Relaxed structures: NiFe

One point defect at a time was put into NiFe: Fe vacancy; Ni vacancy; O interstitial. The perfect cell has 32 atoms. Its lattice was held, and the atoms relaxed.

A neutral Fe vacancy in NiFe (P4/mmm), 32-atom cell, spin-polarized, relaxed in r2SCAN:
{"group": "I4/mmm", "cell": {"a": 10.051, "c": 7.071}, "sites": [["Fe", "2b", 0, 0, 0.5], ["Fe", "4c", 0, 0.5, 0], ["Fe", "8h", 0.2487, 0.2487, 0.5], ["Fe", "8i", 0, 0.2385, 0], ["Fe", "8j", 0, 0.2497, 0.5], ["Ni", "16k", 0.1246, 0.3754, 0.25], ["Ni", "16m", 0.1242, 0.1242, 0.2493]]}

A neutral Ni vacancy in NiFe (P4/mmm), 32-atom cell, spin-polarized, relaxed in r2SCAN:
{"group": "I4/mmm", "cell": {"a": 10.051, "c": 7.071}, "sites": [["Fe", "16k", 0.1252, 0.3748, 0.25], ["Fe", "16m", 0.1246, 0.1246, 0.254], ["Ni", "2a", 0, 0, 0], ["Ni", "4c", 0, 0.5, 0], ["Ni", "8h", 0.25, 0.25, 0.5], ["Ni", "8i", 0, 0.2491, 0], ["Ni", "8j", 0, 0.2494, 0.5]]}

A neutral O interstitial in NiFe (P4/mmm), 32-atom cell, spin-polarized, relaxed in r2SCAN:
{"group": "I4/mmm", "cell": {"a": 10.051, "c": 7.071}, "sites": [["Fe", "4d", 0, 0.5, 0.25], ["Fe", "4e", 0, 0, 0.2286], ["Fe", "8f", 0.25, 0.25, 0.25], ["Fe", "16n", 0, 0.2537, 0.2451], ["Ni", "8h", 0.1274, 0.1274, 0], ["Ni", "8h", 0.1327, 0.1327, 0.5], ["Ni", "16l", 0.1243, 0.3747, 0.5], ["O", "2b", 0, 0, 0.5]]}
